Relaxed structures: WMoSe2Te2

The amount of Sb in WMoSe2Te2 was varied, by putting it in place of one Te atom in cells of 24 and 12 atoms. In each cell the atoms and the lattice relaxed.

Sb substituting for Te in WMoSe2Te2 (P-6m2), 12.5% Sb, relaxed in rev-vdW-DF2 (VASP):
{"group": "P3m1", "cell": {"a": 6.778, "c": 13.666}, "sites": [["Mo", "1a", 0, 0, 0.5002], ["Mo", "3d", 0, 0.5, 0.4998], ["Sb", "1a", 0, 0, 0.8526], ["Se", "1b", "1/3", "2/3", 0.3792], ["Se", "1b", "1/3", "2/3", 0.6207], ["Se", "3d", 0.3332, 0.1666, 0.3793], ["Se", "3d", 0.3336, 0.1668, 0.6207], ["Te", "1a", 0, 0, 0.1409], ["Te", "3d", 0.5002, 0.0005, 0.8622], ["Te", "3d", 0.5007, 0.0013, 0.1389], ["W", "1b", "1/3", "2/3", 0.0002], ["W", "3d", 0.3277, 0.1638, 0.0011]]}

Sb substituting for Te in WMoSe2Te2 (P-6m2), 25% Sb, relaxed in rev-vdW-DF2 (VASP):
12
Lattice="3.3748 0 0 -1.6874 2.9227 0 0 0 27.506" pbc="T T T"
Te 0 1.948 1.881
Se 0 0 5.156
Mo 0 1.948 6.808
Se 0 0 8.464
Sb 0 1.948 11.75
W 0 0 13.842
Te 0 1.948 15.725
Se 0 0 19.032
Mo 0 1.948 20.685
Se 0 0 22.34
Te 0 1.948 25.608
W 0 0 27.497
